Relaxed structures from a DFT study of Cl on C's site in C (Fd-3m)

They can include metastable forms and reference structures, such as a clean host or a free molecule. Learned potentials proposed many of the starting structures, and made any amorphous part.

A periodic cell (C279Cl, charge -1, atomic moments summing to 1.3 μB), relaxed in r2SCAN:
280
Lattice="0 -7.1195 10.6792 -7.1195 -10.6792 0 10.6792 0 -7.1195" pbc="T T T"
C 9.254 -1.425 -6.681
C 4.908 -7.546 -5.787
C 6.681 -5.776 -5.782
C 8.447 -4.012 -5.781
C 8.434 -0.462 -5.788
C 2.955 -9.187 -5.624
C 2.206 -10.229 -4.885
C 3.997 -8.436 -4.886
C 5.787 -6.665 -4.891
C 7.564 -4.894 -4.889
C 5.775 -3.116 -4.89
C 9.341 -3.123 -4.89
C 7.553 -1.34 -4.892
C 3.115 -11.122 -4.013
C 1.312 -9.351 -3.989
C 4.891 -9.344 -4.015
C 6.676 -7.561 -4.005
C 3.119 -7.541 -3.99
C 4.895 -5.776 -4
C 6.673 -4.002 -4.001
C 4.888 -2.224 -3.999
C 8.451 -2.227 -4.004
C 6.669 -0.448 -4.001
C 2.225 -12.014 -3.119
C 0.433 -10.234 -3.105
C 4.003 -10.232 -3.124
C 2.221 -8.451 -3.112
C 5.781 -8.454 -3.122
C 0.448 -6.673 -3.119
C 4.001 -6.66 -3.106
C 7.564 -6.674 -3.113
C 2.224 -4.891 -3.112
C 5.783 -4.89 -3.111
C 3.999 -3.11 -3.107
C 7.564 -3.115 -3.111
C 5.782 -1.334 -3.111
C 3.113 -12.906 -2.225
C -2.222 -11.119 -2.225
C 1.333 -11.125 -2.225
C 4.892 -11.121 -2.233
C -0.447 -9.342 -2.221
C 3.112 -9.343 -2.229
C 1.336 -7.562 -2.225
C 4.889 -7.562 -2.23
C -0.439 -5.782 -2.229
C 3.115 -5.777 -2.219
C 6.673 -5.783 -2.223
C 1.333 -4.004 -2.226
C 4.893 -4 -2.22
C 8.454 -4.006 -2.222
C 3.109 -2.216 -2.215
C 6.675 -2.224 -2.223
C 2.225 -13.797 -1.332
C 0.446 -12.015 -1.333
C 4.005 -12.008 -1.344
C -1.333 -10.229 -1.332
C 2.223 -10.233 -1.338
C 5.781 -10.233 -1.342
C 0.446 -8.451 -1.334
C 4 -8.454 -1.34
C 7.557 -8.457 -1.342
C -3.081 -8.427 -1.342
C -1.321 -6.664 -1.338
C 2.224 -6.671 -1.334
C 5.776 -6.676 -1.342
C 0.447 -4.894 -1.336
C 4.001 -4.89 -1.33
C 7.566 -4.896 -1.332
C 2.218 -3.11 -1.329
C 5.786 -3.112 -1.332
C 4.004 -1.325 -1.329
C 4.894 -12.892 -0.46
C 3.112 -11.123 -0.45
C 4.887 -9.346 -0.452
C 6.658 -7.567 -0.458
C 3.118 -14.686 -0.441
C 1.335 -12.906 -0.443
C -3.997 -11.1 -0.44
C -0.443 -11.123 -0.444
C -2.213 -9.332 -0.444
C 1.335 -9.342 -0.446
C -0.438 -7.558 -0.445
C 3.112 -7.564 -0.447
C -3.938 -7.497 -0.441
C -2.204 -5.764 -0.445
C 1.336 -5.783 -0.444
C 4.892 -5.785 -0.446
C 8.454 -5.789 -0.441
C -0.447 -4.008 -0.447
C 3.114 -4.002 -0.441
C 6.676 -4.007 -0.443
C 1.315 -2.228 -0.44
C 4.897 -2.222 -0.443
Cl -6.674 -10.235 0.039
C 0.449 -13.799 0.448
C 4.012 -13.773 0.426
C -1.33 -12.013 0.446
C 2.225 -12.013 0.444
C 5.784 -12.008 0.436
C -3.104 -10.222 0.448
C 0.447 -10.232 0.445
C 3.999 -10.235 0.44
C 2.224 -8.454 0.444
C 5.772 -8.46 0.437
C -4.805 -8.364 0.439
C -1.326 -8.446 0.447
C 0.449 -6.671 0.447
C 4.002 -6.676 0.443
C 7.542 -6.686 0.426
C -3.076 -6.636 0.443
C -1.327 -4.887 0.446
C 2.225 -4.895 0.447
C 5.786 -4.901 0.446
C 0.439 -3.12 0.447
C 4.018 -3.125 0.448
C 9.352 -4.904 0.46
C 2.244 -1.35 0.459
C 1.34 -14.692 1.341
C -3.981 -12.925 1.328
C -0.441 -12.906 1.335
C 3.115 -12.902 1.33
C -2.217 -11.119 1.336
C 1.335 -11.123 1.333
C 4.886 -11.126 1.329
C 6.653 -9.357 1.327
C -3.986 -9.327 1.333
C -0.44 -9.34 1.336
C 3.111 -9.344 1.333
C -2.212 -7.552 1.337
C 1.336 -7.563 1.336
C 4.888 -7.568 1.331
C 8.404 -7.585 1.3
C -0.441 -5.782 1.338
C 3.114 -5.786 1.335
C 6.67 -5.793 1.331
C 1.334 -4.008 1.337
C 4.901 -4.013 1.333
C -0.46 -2.242 1.334
C 10.251 -5.803 1.361
C -5.627 -11.282 1.497
C 4.071 -15.503 2.194
C -1.332 -13.798 2.222
C 2.231 -13.797 2.227
C -6.669 -12.032 2.236
C -3.104 -12.015 2.224
C 0.448 -12.013 2.224
C 4.001 -12.013 2.222
C -4.876 -10.239 2.234
C -1.329 -10.231 2.226
C 2.223 -10.234 2.224
C 5.769 -10.244 2.22
C 0.448 -8.453 2.227
C 3.999 -8.457 2.224
C 7.529 -8.482 2.216
C -3.104 -8.448 2.228
C -1.328 -6.672 2.229
C 2.225 -6.675 2.226
C 5.778 -6.681 2.222
C 9.271 -6.744 2.194
C 0.447 -4.896 2.229
C 4.006 -4.899 2.224
C 7.566 -4.907 2.226
C 2.228 -3.123 2.226
C 1.328 -16.489 3.116
C -0.445 -14.688 3.111
C 3.134 -14.68 3.117
C -5.791 -12.927 3.132
C -2.22 -12.905 3.111
C 1.335 -12.903 3.113
C 4.895 -12.9 3.112
C -3.983 -11.117 3.128
C -0.442 -11.122 3.114
C 3.112 -11.124 3.114
C 6.652 -11.143 3.114
C 8.386 -9.411 3.119
C -2.217 -9.34 3.118
C 1.335 -9.343 3.116
C 4.885 -9.349 3.114
C -0.44 -7.562 3.119
C 3.112 -7.566 3.115
C 6.66 -7.577 3.112
C -2.224 -5.785 3.119
C 1.336 -5.786 3.118
C 4.892 -5.789 3.113
C -0.447 -4.011 3.121
C 3.116 -4.009 3.114
C -1.335 -15.577 4
C 2.206 -15.558 4.016
C -3.113 -13.794 4
C 0.434 -13.785 4.001
C 4.01 -13.788 4.006
C -4.892 -12.015 4.005
C -1.336 -12.012 4.003
C 2.224 -12.013 4.004
C 5.774 -12.02 4.005
C 7.524 -10.272 4.003
C -3.104 -10.233 4.011
C 0.446 -10.233 4.005
C 3.999 -10.235 4.006
C -1.331 -8.453 4.007
C 2.224 -8.454 4.008
C 5.773 -8.462 4.005
C 0.447 -6.675 4.01
C 4.003 -6.678 4.005
C 7.554 -6.687 4.003
C -1.335 -4.898 4.01
C 2.226 -4.898 4.007
C 0.446 -3.129 4.016
C -0.448 -16.469 4.89
C -2.223 -14.685 4.888
C 1.312 -14.663 4.885
C -4.004 -12.903 4.89
C -0.45 -12.901 4.887
C 3.115 -12.898 4.895
C -2.221 -11.122 4.895
C 1.335 -11.123 4.894
C 4.888 -11.124 4.897
C 6.659 -9.355 4.897
C -4.007 -9.343 4.888
C -0.444 -9.344 4.896
C 3.112 -9.344 4.897
C -2.226 -7.565 4.896
C 1.335 -7.564 4.9
C 4.89 -7.567 4.896
C -0.445 -5.787 4.901
C 3.116 -5.786 4.895
C 1.335 -4.012 4.901
C -3.109 -15.572 5.778
C 0.438 -15.573 5.781
C -4.891 -13.791 5.778
C -1.336 -13.793 5.778
C 2.222 -13.786 5.783
C -3.114 -12.014 5.78
C 0.443 -12.017 5.777
C 4.002 -12.009 5.788
C -1.334 -10.239 5.781
C 2.223 -10.231 5.788
C 0.444 -8.455 5.789
C 3.999 -8.454 5.789
C -1.336 -6.678 5.789
C 2.225 -6.674 5.789
C 5.787 -6.676 5.78
C 0.448 -4.899 5.793
C -2.213 -16.462 6.663
C -3.997 -14.677 6.664
C -0.444 -14.682 6.669
C -2.223 -12.904 6.668
C 1.336 -12.9 6.672
C -4.009 -11.123 6.666
C -0.444 -11.135 6.663
C 3.112 -11.12 6.679
C -2.233 -9.35 6.663
C 1.331 -9.343 6.68
C -0.449 -7.568 6.68
C 3.114 -7.56 6.681
C 1.338 -5.784 6.682
C -3.093 -17.344 7.548
C 0.437 -10.254 7.548
C -1.351 -8.47 7.549
C -4.878 -15.559 7.55
C -1.328 -15.569 7.559
C -3.108 -13.789 7.559
C -1.336 -12.02 7.557
C -3.123 -10.239 7.556
C 2.217 -8.445 7.581
C 0.445 -6.676 7.578
C -3.956 -16.444 8.422
C -2.207 -14.671 8.449
C -5.768 -14.637 8.419
C -3.999 -12.892 8.446
C -2.234 -11.135 8.446
C -0.464 -9.39 8.421
C 1.318 -7.546 8.482
C -4.822 -17.285 9.316
C -4.873 -13.765 9.335
C -3.116 -12.014 9.339
C -1.359 -10.263 9.335
C 0.378 -8.525 9.315
C -5.527 -16.205 10.111
C -0.704 -7.823 10.111

A periodic cell (C279Cl, charge -2, atomic moments summing to 0.6 μB), relaxed in r2SCAN:
280
Lattice="0 -7.1195 10.6792 -7.1195 -10.6792 0 10.6792 0 -7.1195" pbc="T T T"
Cl 3.561 -10.212 -6.697
C 9.314 -1.406 -6.744
C 4.887 -7.547 -5.769
C 6.675 -5.779 -5.781
C 8.455 -4.005 -5.787
C 8.477 -0.423 -5.806
C 2.972 -9.076 -5.53
C 5.785 -6.666 -4.89
C 7.566 -4.891 -4.895
C 5.789 -3.111 -4.896
C 9.352 -3.107 -4.904
C 7.58 -1.326 -4.904
C 2.192 -10.164 -4.824
C 3.994 -8.368 -4.809
C 3.121 -11.099 -4.008
C 1.297 -9.322 -3.956
C 4.891 -9.33 -3.991
C 6.672 -7.563 -4.003
C 4.895 -5.77 -3.995
C 6.679 -3.999 -4.004
C 4.899 -2.223 -4.005
C 8.464 -2.216 -4.012
C 6.678 -0.44 -4.006
C 3.116 -7.496 -3.94
C 2.232 -12.003 -3.121
C 0.426 -10.224 -3.091
C 4.004 -10.222 -3.111
C 5.782 -8.451 -3.109
C 2.215 -8.428 -3.081
C 0.439 -6.669 -3.108
C 7.563 -6.674 -3.116
C 4.001 -6.634 -3.077
C 2.225 -4.886 -3.105
C 5.787 -4.887 -3.112
C 4.008 -3.111 -3.113
C 7.571 -3.109 -3.119
C 5.789 -1.333 -3.115
C 3.115 -12.903 -2.225
C -2.225 -11.125 -2.224
C 1.333 -11.12 -2.222
C 4.892 -11.118 -2.222
C -0.459 -9.342 -2.21
C 3.11 -9.335 -2.214
C 1.329 -7.552 -2.206
C 4.89 -7.554 -2.217
C -0.449 -5.786 -2.224
C 3.117 -5.762 -2.201
C 6.674 -5.782 -2.226
C 1.337 -4.009 -2.227
C 4.898 -3.999 -2.22
C 8.456 -4.003 -2.228
C 3.118 -2.226 -2.223
C 6.68 -2.223 -2.226
C 2.224 -13.794 -1.336
C 0.446 -12.012 -1.333
C 4.003 -12.009 -1.339
C -1.343 -10.233 -1.327
C 2.221 -10.23 -1.33
C 5.781 -10.234 -1.335
C -3.115 -8.455 -1.332
C 7.559 -8.458 -1.342
C 0.437 -8.448 -1.324
C 4.001 -8.449 -1.33
C -1.338 -6.674 -1.332
C 2.222 -6.664 -1.321
C 5.78 -6.674 -1.337
C 0.444 -4.898 -1.335
C 4.006 -4.885 -1.322
C 7.567 -4.895 -1.338
C 2.229 -3.12 -1.331
C 5.79 -3.112 -1.334
C 4.003 -1.335 -1.33
C 4.889 -12.899 -0.452
C 6.662 -7.565 -0.458
C 8.452 -5.789 -0.452
C -0.444 -4.012 -0.451
C 1.337 -2.238 -0.455
C 3.114 -14.686 -0.447
C 1.334 -12.905 -0.444
C -4.01 -11.126 -0.437
C -0.447 -11.123 -0.442
C 3.111 -11.123 -0.445
C -2.231 -9.346 -0.437
C 1.33 -9.341 -0.441
C 4.889 -9.344 -0.446
C -0.45 -7.562 -0.437
C 3.113 -7.56 -0.439
C -3.994 -7.545 -0.436
C -2.223 -5.781 -0.443
C 1.334 -5.782 -0.438
C 4.898 -5.784 -0.441
C 3.124 -4.004 -0.438
C 6.679 -4.007 -0.445
C 4.9 -2.229 -0.442
C 0.448 -13.797 0.447
C 4.003 -13.785 0.434
C -1.334 -12.015 0.447
C 2.221 -12.013 0.446
C 5.779 -12.015 0.442
C 0.443 -10.232 0.448
C 4 -10.235 0.444
C 2.222 -8.453 0.448
C 5.777 -8.459 0.439
C -4.887 -8.443 0.444
C -3.108 -6.663 0.446
C 0.443 -6.672 0.45
C 4.005 -6.674 0.447
C 7.545 -6.686 0.418
C -1.333 -4.894 0.443
C 2.227 -4.893 0.449
C 5.794 -4.903 0.448
C 9.346 -4.903 0.444
C 0.449 -3.119 0.437
C -3.122 -10.236 0.451
C -1.34 -8.453 0.45
C 4.026 -3.134 0.453
C 2.243 -1.352 0.471
C 1.338 -14.691 1.339
C -3.979 -12.931 1.327
C -0.444 -12.906 1.335
C 3.11 -12.903 1.335
C -2.223 -11.125 1.338
C 1.331 -11.124 1.335
C 4.887 -11.127 1.332
C 6.663 -9.353 1.325
C -4.014 -9.35 1.339
C -0.448 -9.343 1.337
C 3.112 -9.344 1.335
C -2.228 -7.562 1.339
C 1.334 -7.563 1.337
C 4.894 -7.566 1.333
C 8.415 -7.585 1.279
C -0.446 -5.784 1.337
C 3.117 -5.785 1.337
C 6.679 -5.794 1.33
C 10.233 -5.809 1.326
C 1.337 -4.01 1.334
C 4.908 -4.015 1.334
C -0.438 -2.221 1.311
C -5.584 -11.302 1.51
C 9.305 -6.743 2.145
C 4.011 -15.562 2.212
C -1.33 -13.799 2.226
C 2.224 -13.795 2.231
C -6.64 -12.023 2.233
C -3.108 -12.016 2.229
C 0.443 -12.013 2.225
C 4 -12.015 2.224
C -4.881 -10.258 2.242
C -1.337 -10.233 2.226
C 2.223 -10.234 2.224
C 5.777 -10.241 2.219
C -3.12 -8.457 2.225
C 0.444 -8.454 2.225
C 4.005 -8.456 2.223
C 7.547 -8.472 2.205
C -1.336 -6.674 2.227
C 2.226 -6.675 2.226
C 5.788 -6.679 2.222
C 0.446 -4.895 2.225
C 4.009 -4.899 2.226
C 7.572 -4.903 2.228
C 2.228 -3.125 2.225
C 1.351 -16.478 3.127
C -0.444 -14.685 3.115
C 3.11 -14.678 3.137
C -5.791 -12.922 3.134
C -2.224 -12.905 3.113
C 1.329 -12.9 3.117
C 4.887 -12.902 3.119
C -3.986 -11.112 3.142
C -0.448 -11.123 3.114
C 3.112 -11.123 3.114
C 6.661 -11.137 3.113
C 8.418 -9.393 3.093
C -2.225 -9.344 3.119
C 1.334 -9.344 3.113
C 4.894 -9.346 3.112
C -0.445 -7.564 3.115
C 3.116 -7.566 3.113
C 6.677 -7.568 3.109
C -2.227 -5.784 3.115
C 1.335 -5.785 3.115
C 4.898 -5.787 3.114
C -0.444 -4.005 3.114
C 3.115 -4.009 3.115
C -1.334 -15.574 4.004
C -3.116 -13.794 4.003
C 0.42 -13.771 4.009
C 3.999 -13.786 4.014
C -4.895 -12.012 4.013
C -1.341 -12.011 4.005
C 2.222 -12.01 4.005
C 5.778 -12.018 4.005
C 7.546 -10.256 3.996
C -3.101 -10.235 4.024
C 0.444 -10.234 4.002
C 4.005 -10.234 4.002
C -1.335 -8.455 4.002
C 2.226 -8.456 4.002
C 5.788 -8.456 4
C 0.446 -6.676 4.003
C 4.008 -6.678 4.003
C 7.572 -6.672 4
C -1.335 -4.895 4.001
C 2.226 -4.899 4.006
C 0.447 -3.13 4.018
C 2.182 -15.496 4.072
C -0.442 -16.46 4.894
C -2.228 -14.685 4.893
C 1.292 -14.627 4.912
C -4.008 -12.904 4.895
C -0.46 -12.896 4.889
C 3.11 -12.891 4.904
C -2.221 -11.124 4.898
C 1.333 -11.124 4.892
C 4.895 -11.121 4.895
C -4.005 -9.342 4.896
C -0.446 -9.349 4.89
C 3.117 -9.346 4.891
C 6.678 -9.343 4.89
C -2.228 -7.567 4.891
C 1.336 -7.567 4.891
C 4.9 -7.566 4.892
C -0.445 -5.786 4.892
C 3.116 -5.788 4.892
C 1.332 -4.014 4.901
C -3.115 -15.576 5.782
C 0.427 -15.555 5.799
C -4.897 -13.796 5.784
C -1.345 -13.792 5.784
C 2.213 -13.759 5.809
C -3.118 -12.016 5.785
C 0.438 -12.017 5.778
C 4.005 -12.005 5.79
C -1.335 -10.247 5.777
C 2.227 -10.235 5.78
C 0.446 -8.46 5.777
C 4.009 -8.456 5.781
C -1.336 -6.679 5.778
C 2.227 -6.679 5.782
C 5.79 -6.672 5.781
C 0.446 -4.902 5.787
C -2.22 -16.465 6.669
C -4.009 -14.687 6.672
C -0.458 -14.676 6.682
C -2.233 -12.909 6.672
C 1.329 -12.888 6.685
C -4.01 -11.126 6.672
C -0.445 -11.143 6.656
C 3.116 -11.119 6.678
C -2.23 -9.357 6.656
C 1.336 -9.354 6.663
C -0.448 -7.576 6.661
C 3.119 -7.569 6.669
C 1.333 -5.794 6.671
C 0.444 -10.272 7.529
C -1.344 -8.482 7.529
C -3.104 -17.355 7.553
C -4.897 -15.577 7.557
C -1.342 -15.57 7.57
C -3.121 -13.798 7.565
C -1.34 -12.026 7.556
C -3.119 -10.242 7.556
C 2.228 -8.459 7.557
C 0.445 -6.688 7.555
C -3.992 -16.473 8.436
C -5.797 -14.667 8.435
C -2.232 -11.141 8.443
C -0.441 -9.409 8.389
C 1.33 -7.581 8.439
C -2.231 -14.684 8.459
C -4.012 -12.906 8.453
C -4.885 -17.352 9.334
C -4.901 -13.789 9.344
C -3.121 -12.021 9.34
C -1.342 -10.268 9.319
C 0.437 -8.541 9.261
C -0.585 -7.82 9.967
C -5.63 -16.316 10.088

A periodic cell (C279Cl, atomic moments summing to 0.6 μB), relaxed in r2SCAN:
280
Lattice="0 -7.1195 10.6792 -7.1195 -10.6792 0 10.6792 0 -7.1195" pbc="T T T"
C 9.32 -1.421 -6.731
Cl 3.681 -10.279 -6.631
C 4.895 -7.537 -5.764
C 6.678 -5.778 -5.78
C 8.452 -4.013 -5.785
C 8.479 -0.434 -5.796
C 3.041 -9.118 -5.501
C 5.79 -6.661 -4.885
C 7.567 -4.895 -4.891
C 5.791 -3.113 -4.893
C 9.343 -3.124 -4.895
C 7.581 -1.332 -4.897
C 2.2 -10.178 -4.809
C 4.007 -8.351 -4.783
C 3.108 -11.109 -3.978
C 1.303 -9.327 -3.951
C 4.888 -9.316 -3.971
C 6.674 -7.56 -3.998
C 4.898 -5.769 -3.99
C 6.68 -4.001 -4
C 4.9 -2.225 -4.005
C 8.46 -2.223 -4.003
C 6.681 -0.442 -4.003
C 3.119 -7.492 -3.928
C 2.222 -12.012 -3.103
C 0.429 -10.228 -3.088
C 4.002 -10.223 -3.095
C 2.217 -8.429 -3.074
C 5.788 -8.445 -3.097
C 0.442 -6.671 -3.108
C 7.566 -6.675 -3.111
C 4.006 -6.633 -3.069
C 2.228 -4.891 -3.107
C 5.791 -4.887 -3.107
C 4.011 -3.114 -3.113
C 7.569 -3.113 -3.112
C 5.79 -1.336 -3.114
C 3.112 -12.906 -2.218
C -2.223 -11.124 -2.226
C 1.33 -11.122 -2.212
C 4.891 -11.12 -2.218
C -0.457 -9.342 -2.209
C 3.11 -9.334 -2.205
C 1.329 -7.553 -2.202
C 4.895 -7.551 -2.206
C -0.447 -5.788 -2.226
C 3.119 -5.763 -2.198
C 6.678 -5.783 -2.219
C 1.336 -4.016 -2.233
C 4.899 -4.001 -2.217
C 8.457 -4.006 -2.222
C 3.118 -2.229 -2.229
C 6.678 -2.224 -2.22
C 2.225 -13.798 -1.33
C 0.444 -12.015 -1.326
C 4.002 -12.011 -1.333
C -1.342 -10.233 -1.327
C 2.221 -10.232 -1.323
C 5.783 -10.233 -1.332
C -3.11 -8.451 -1.338
C 0.438 -8.45 -1.322
C 7.563 -8.459 -1.338
C 4.004 -8.449 -1.322
C -1.335 -6.675 -1.334
C 2.225 -6.665 -1.318
C 5.787 -6.672 -1.326
C 0.445 -4.902 -1.337
C 4.009 -4.885 -1.318
C 7.569 -4.896 -1.331
C 2.232 -3.129 -1.34
C 5.788 -3.113 -1.33
C 4.002 -1.335 -1.336
C 4.893 -12.899 -0.452
C -0.447 -4.019 -0.453
C 1.332 -2.256 -0.47
C 3.118 -14.688 -0.444
C 1.335 -12.907 -0.438
C -4.013 -11.116 -0.45
C -0.448 -11.124 -0.439
C 3.112 -11.124 -0.439
C -2.23 -9.343 -0.441
C 1.33 -9.343 -0.436
C 4.892 -9.344 -0.44
C -0.449 -7.563 -0.438
C 3.115 -7.561 -0.434
C 6.672 -7.567 -0.447
C -3.986 -7.536 -0.443
C -2.222 -5.782 -0.446
C 1.334 -5.784 -0.437
C 4.9 -5.782 -0.435
C 8.458 -5.791 -0.444
C 3.12 -4.004 -0.439
C 6.679 -4.006 -0.439
C 4.894 -2.223 -0.442
C 4.006 -13.784 0.433
C -1.337 -12.015 0.449
C 5.782 -12.014 0.441
C -3.124 -10.232 0.446
C 4.003 -10.235 0.448
C -1.339 -8.454 0.45
C 5.783 -8.458 0.445
C -4.879 -8.427 0.438
C -3.104 -6.662 0.446
C 7.562 -6.686 0.436
C -1.334 -4.899 0.444
C 2.227 -4.896 0.45
C 9.352 -4.906 0.449
C 0.446 -3.133 0.437
C 4.002 -3.112 0.448
C 2.205 -1.336 0.426
C 0.45 -13.8 0.452
C 2.224 -12.016 0.45
C 0.442 -10.235 0.451
C 2.224 -8.454 0.452
C 0.443 -6.675 0.451
C 4.008 -6.674 0.452
C 5.792 -4.896 0.454
C 1.346 -14.694 1.344
C -4.013 -12.904 1.335
C -0.444 -12.908 1.338
C 3.116 -12.905 1.338
C -2.231 -11.123 1.335
C 1.333 -11.126 1.338
C 4.892 -11.126 1.334
C 6.669 -9.354 1.329
C -4.016 -9.339 1.329
C -0.448 -9.344 1.338
C 3.114 -9.345 1.338
C -2.227 -7.562 1.337
C 1.334 -7.565 1.339
C 4.898 -7.566 1.338
C 8.442 -7.59 1.305
C -0.446 -5.787 1.338
C 3.118 -5.786 1.339
C 6.687 -5.793 1.341
C 10.25 -5.809 1.331
C 1.335 -4.013 1.335
C 4.898 -4.005 1.339
C -0.451 -2.251 1.321
C -5.779 -11.186 1.397
C 4.024 -15.555 2.204
C -1.331 -13.798 2.227
C 2.232 -13.8 2.234
C -6.693 -12.037 2.248
C -3.124 -12.01 2.223
C 0.445 -12.017 2.227
C 4.004 -12.015 2.226
C -4.918 -10.213 2.227
C -1.339 -10.235 2.225
C 2.225 -10.236 2.226
C 5.781 -10.241 2.223
C -3.121 -8.452 2.226
C 0.444 -8.456 2.227
C 4.008 -8.457 2.226
C 7.557 -8.474 2.214
C -1.336 -6.676 2.228
C 2.227 -6.676 2.227
C 5.793 -6.679 2.227
C 9.349 -6.741 2.18
C 0.445 -4.899 2.227
C 4.008 -4.897 2.227
C 7.59 -4.909 2.236
C 2.219 -3.119 2.227
C 1.376 -16.493 3.142
C -0.434 -14.692 3.119
C 3.128 -14.683 3.137
C -5.793 -12.919 3.13
C -2.228 -12.906 3.112
C 1.337 -12.906 3.119
C 4.894 -12.901 3.118
C -4.017 -11.121 3.116
C -0.447 -11.126 3.114
C 3.116 -11.125 3.115
C 6.665 -11.137 3.113
C 8.424 -9.397 3.097
C -2.23 -9.344 3.113
C 1.335 -9.347 3.114
C 4.897 -9.347 3.114
C -0.446 -7.566 3.115
C 3.118 -7.567 3.114
C 6.684 -7.571 3.114
C -2.225 -5.786 3.119
C 1.336 -5.788 3.116
C 4.902 -5.788 3.115
C -0.447 -4.011 3.117
C 3.115 -4.007 3.115
C -1.328 -15.578 4.005
C -3.116 -13.796 4.002
C 0.438 -13.788 4.01
C 4.008 -13.784 4.016
C -4.903 -12.014 4.008
C -1.341 -12.016 4
C 2.226 -12.012 4.006
C 5.782 -12.016 4.006
C 7.55 -10.259 3.999
C -3.123 -10.232 4.002
C 0.444 -10.237 4.001
C 4.008 -10.236 4.003
C -1.336 -8.457 4.002
C 2.228 -8.457 4.002
C 5.792 -8.457 4.003
C 0.446 -6.678 4.004
C 4.01 -6.678 4.003
C 7.582 -6.681 4.009
C -1.335 -4.898 4.007
C 2.226 -4.898 4.004
C 0.441 -3.124 4.013
C 2.227 -15.531 4.07
C -0.435 -16.465 4.897
C -2.223 -14.687 4.891
C 1.321 -14.654 4.917
C -4.008 -12.905 4.892
C -0.451 -12.906 4.889
C 3.115 -12.893 4.905
C -2.232 -11.128 4.885
C 1.334 -11.127 4.891
C 4.898 -11.121 4.897
C -0.447 -9.351 4.888
C -4.007 -9.341 4.899
C 3.12 -9.347 4.89
C 6.681 -9.346 4.892
C -2.225 -7.567 4.894
C 1.338 -7.569 4.889
C 4.903 -7.566 4.892
C -0.444 -5.789 4.894
C 3.119 -5.788 4.891
C 1.334 -4.01 4.896
C -3.111 -15.576 5.779
C 0.437 -15.565 5.801
C -4.896 -13.794 5.78
C -1.339 -13.796 5.782
C 2.224 -13.766 5.811
C -3.119 -12.017 5.78
C 0.441 -12.022 5.775
C 4.008 -12.007 5.791
C -1.339 -10.246 5.77
C 2.23 -10.238 5.778
C 0.447 -8.462 5.774
C 4.012 -8.457 5.779
C -1.333 -6.68 5.781
C 2.23 -6.679 5.778
C 5.794 -6.675 5.782
C 0.447 -4.9 5.784
C -0.447 -11.147 6.649
C -2.216 -16.465 6.667
C -4.004 -14.685 6.666
C -0.451 -14.68 6.68
C -2.229 -12.91 6.669
C 1.331 -12.894 6.683
C -4.008 -11.126 6.671
C 3.118 -11.121 6.677
C -2.228 -9.357 6.658
C 1.337 -9.357 6.658
C -0.444 -7.577 6.661
C 3.123 -7.57 6.664
C 1.339 -5.791 6.666
C -3.1 -17.355 7.549
C -4.891 -15.573 7.549
C 0.444 -10.276 7.523
C -1.337 -8.483 7.533
C 2.233 -8.463 7.549
C -1.337 -15.572 7.568
C -3.118 -13.797 7.56
C -1.338 -12.028 7.553
C -3.117 -10.243 7.556
C 0.451 -6.689 7.551
C -3.983 -16.467 8.424
C -5.786 -14.662 8.429
C -4.007 -12.903 8.45
C -2.23 -11.143 8.44
C -0.441 -9.419 8.38
C 1.337 -7.585 8.426
C -2.226 -14.682 8.453
C 0.449 -8.565 9.241
C -4.877 -17.347 9.315
C -4.894 -13.784 9.339
C -3.118 -12.021 9.339
C -1.341 -10.272 9.318
C -0.518 -7.848 10.008
C -5.611 -16.299 10.068
